Relaxed structures: InGa6P2As5

One point defect at a time was put into InGa6P2As5: Ga-on-P antisite (next to 2 Ga and 2 In); Ga vacancy (site 1 of 6); As-on-Ga antisite (site 1 of 6). The perfect cell has 28 atoms. Its lattice was held, and the atoms relaxed.

InGa6P2As5 (Cm), relaxed in r2SCAN:
{"group": "Cm", "cell": {"a": 17.477, "b": 4.007, "c": 9.819, "beta": 112.1}, "sites": [["As", "2a", 0.0001, 0, 0.7555], ["As", "2a", 0.0739, 0.5, 0.465], ["As", "2a", 0.2135, 0.5, 0.8776], ["As", "2a", 0.364, 0.5, 0.3327], ["As", "2a", 0.4257, 0, 0.0329], ["Ga", "2a", 0, 0, 0.0065], ["Ga", "2a", 0.0689, 0.5, 0.7106], ["Ga", "2a", 0.1464, 0, 0.4323], ["Ga", "2a", 0.2848, 0, 0.8429], ["Ga", "2a", 0.3566, 0.5, 0.577], ["Ga", "2a", 0.4312, 0, 0.287], ["In", "2a", 0.2119, 0.5, 0.1429], ["P", "2a", 0.1357, 0, 0.1848], ["P", "2a", 0.2868, 0, 0.6023]]}

InGa6P2As5 (Cm), relaxed in PBEsol:
{"group": "Cm", "cell": {"a": 17.435, "b": 4.0, "c": 9.798, "beta": 112.09}, "sites": [["As", "2a", 0, 0, 0.7557], ["As", "2a", 0.0739, 0.5, 0.4647], ["As", "2a", 0.2134, 0.5, 0.8777], ["As", "2a", 0.3639, 0.5, 0.3329], ["As", "2a", 0.4256, 0, 0.0326], ["Ga", "2a", 0.0002, 0, 0.0069], ["Ga", "2a", 0.0686, 0.5, 0.7103], ["Ga", "2a", 0.1466, 0, 0.4324], ["Ga", "2a", 0.2846, 0, 0.8427], ["Ga", "2a", 0.3564, 0.5, 0.5774], ["Ga", "2a", 0.431, 0, 0.2866], ["In", "2a", 0.2119, 0.5, 0.1429], ["P", "2a", 0.136, 0, 0.1849], ["P", "2a", 0.2868, 0, 0.6023]]}

A neutral Ga-on-P antisite (next to 2 Ga and 2 In) in InGa6P2As5 (Cm), 28-atom cell, relaxed in r2SCAN:
28
Lattice="0 -8.0149 0 8.7386 -2.0037 -0.0074 5.0515 2.0037 9.0934" pbc="T T T"
Ga 0.057 -0.016 0.023
As 4.557 -8.014 1.119
As 4.574 -4.02 1.129
Ga 3.179 -6.011 1.403
Ga 3.206 -2.019 1.447
As 7.834 -6.007 2.217
As 7.857 -2.001 2.275
Ga 6.481 -8.017 2.618
Ga 6.489 -3.999 2.623
P 2.213 -6.013 3.555
P 2.252 -2.003 3.625
Ga 9.674 -6.007 3.841
Ga 9.682 -2.009 3.884
As 5.446 -4.009 4.835
As 5.456 0.018 4.848
Ga 4.02 -6.002 5.051
Ga 4.086 -1.996 5.15
As 8.629 -5.995 6.058
As 8.628 -2.01 6.089
Ga 7.263 -4.011 6.465
Ga 7.293 0.012 6.482
Ga 12.224 -8.017 7.383
P 12.117 -4.008 7.406
In 10.587 -6.005 7.779
In 10.591 -2.016 7.802
As 6.482 -4.008 8.79
As 6.506 -0.01 8.82
Ga 5.095 -2.003 9.042

A neutral Ga-on-P antisite (next to 2 Ga and 2 In) in InGa6P2As5 (Cm), 28-atom cell, relaxed in PBEsol:
28
Lattice="0 -8.0008 0 8.7176 -2.0002 -0.007 5.0397 2.0002 9.0743" pbc="T T T"
Ga 0.067 -0.019 0.019
As 4.544 -8 1.119
As 4.566 -4.016 1.128
Ga 3.171 -6 1.407
Ga 3.201 -2.019 1.448
As 7.817 -5.997 2.211
As 7.842 -1.995 2.264
Ga 6.469 -8.003 2.614
Ga 6.48 -3.99 2.619
P 2.203 -6.002 3.552
P 2.243 -2 3.618
Ga 9.653 -5.996 3.834
Ga 9.664 -2.007 3.876
As 5.431 -3.998 4.823
As 5.44 0.017 4.838
Ga 4.015 -5.99 5.035
Ga 4.069 -1.991 5.141
As 8.609 -5.983 6.047
As 8.61 -2.006 6.077
Ga 7.246 -4.002 6.452
Ga 7.276 0.012 6.467
Ga 12.192 -8 7.364
P 12.074 -4.003 7.391
In 10.561 -6.005 7.767
In 10.569 -2.002 7.789
As 6.465 -3.999 8.772
As 6.492 -0.015 8.801
Ga 5.074 -2 9.016

A neutral Ga vacancy (site 1 of 6) in InGa6P2As5 (Cm), 28-atom cell, relaxed in r2SCAN:
27
Lattice="0 -8.0149 0 8.7386 -2.0037 -0.0074 5.0515 2.0037 9.0934" pbc="T T T"
As 4.556 -8.026 1.093
As 4.54 -3.998 1.075
Ga 3.143 -6.023 1.388
Ga 3.127 -1.992 1.402
As 7.935 -2.003 2.093
As 7.808 -6.011 2.22
Ga 6.506 -8.07 2.597
Ga 6.5 -3.951 2.585
P 2.253 -6.013 3.61
P 2.255 -2.003 3.625
Ga 9.673 -6.011 3.844
Ga 9.659 -2.003 3.843
As 5.497 -4.006 4.843
As 5.478 0.001 4.841
Ga 4.067 -6.005 5.189
Ga 4.098 -2.007 5.166
As 8.658 -6.023 6.088
As 8.637 -1.99 6.106
Ga 7.289 -4.023 6.547
Ga 7.262 0.019 6.535
P 12.079 -4.011 7.404
P 12.314 -8.008 7.483
In 10.683 -6.096 7.78
In 10.699 -1.913 7.772
As 6.341 -4.094 8.83
As 6.345 0.07 8.829
Ga 5.06 -2.006 9.035

A neutral Ga vacancy (site 1 of 6) in InGa6P2As5 (Cm), 28-atom cell, relaxed in PBEsol:
27
Lattice="0 -8.0008 0 8.7176 -2.0002 -0.007 5.0397 2.0002 9.0743" pbc="T T T"
As 4.548 -8.013 1.091
As 4.51 -3.988 1.06
Ga 3.118 -6.018 1.38
Ga 3.095 -1.98 1.385
As 7.95 -2.003 1.987
As 7.795 -5.998 2.198
Ga 6.507 -8.072 2.584
Ga 6.482 -3.93 2.564
P 2.247 -6.008 3.613
P 2.244 -1.994 3.617
Ga 9.649 -6.001 3.832
Ga 9.604 -2 3.822
As 5.497 -4 4.833
As 5.478 0 4.829
Ga 4.053 -5.996 5.2
Ga 4.082 -2.004 5.155
As 8.646 -6.016 6.082
As 8.61 -1.985 6.105
Ga 7.268 -4.022 6.566
Ga 7.235 0.024 6.553
P 12.063 -4.003 7.396
P 12.355 -7.998 7.526
In 10.684 -1.898 7.748
In 10.677 -6.1 7.765
As 6.267 -4.183 8.833
As 6.262 0.176 8.828
Ga 5.1 -2 9

A neutral As-on-Ga antisite (site 1 of 6) in InGa6P2As5 (Cm), 28-atom cell, relaxed in r2SCAN:
28
Lattice="0 -8.0149 0 8.7386 -2.0037 -0.0074 5.0515 2.0037 9.0934" pbc="T T T"
As 4.567 -8.016 1.111
As 4.594 -4.01 1.135
Ga 3.208 -6.004 1.416
Ga 3.217 -2.016 1.442
As 7.842 -6.013 2.225
As 7.795 -1.999 2.378
Ga 6.454 -7.997 2.661
Ga 6.474 -4.022 2.672
P 2.254 -6.009 3.575
P 2.265 -2.006 3.612
Ga 9.693 -6.013 3.835
Ga 9.716 -2.002 3.866
As 5.441 -4.018 4.874
As 5.451 0.013 4.881
Ga 4.05 -6.011 5.124
Ga 4.082 -2.001 5.161
As 8.642 -6.005 6.048
As 8.666 -2.013 6.06
Ga 7.305 -4.001 6.436
Ga 7.327 -0.009 6.451
P 11.997 -8.012 7.305
P 12.096 -4.003 7.406
In 10.589 -5.991 7.78
In 10.591 -2.017 7.804
As 6.544 -3.921 8.758
As 6.556 -0.094 8.773
As 5.055 -6.014 9.029
Ga 5.061 -2.005 9.037

A neutral As-on-Ga antisite (site 1 of 6) in InGa6P2As5 (Cm), 28-atom cell, relaxed in PBEsol:
28
Lattice="0 -8.0008 0 8.7176 -2.0002 -0.007 5.0397 2.0002 9.0743" pbc="T T T"
As 4.556 -8.002 1.108
As 4.582 -4.003 1.13
Ga 3.2 -5.993 1.418
Ga 3.208 -2.012 1.441
As 7.825 -6.003 2.22
As 7.782 -1.994 2.357
Ga 6.441 -7.981 2.656
Ga 6.462 -4.016 2.665
P 2.251 -5.997 3.573
P 2.258 -2.004 3.604
Ga 9.674 -6.003 3.827
Ga 9.7 -1.998 3.852
As 5.427 -4.009 4.865
As 5.436 0.011 4.873
Ga 4.041 -6 5.117
Ga 4.068 -1.998 5.148
As 8.624 -5.996 6.036
As 8.644 -2.008 6.042
Ga 7.288 -3.995 6.426
Ga 7.308 -0.009 6.441
P 11.975 -7.999 7.302
P 12.059 -3.997 7.386
In 10.565 -5.983 7.765
In 10.564 -2.013 7.785
As 6.526 -3.912 8.744
As 6.534 -0.092 8.758
As 5.046 -6.002 9.01
Ga 5.039 -2.001 9.014
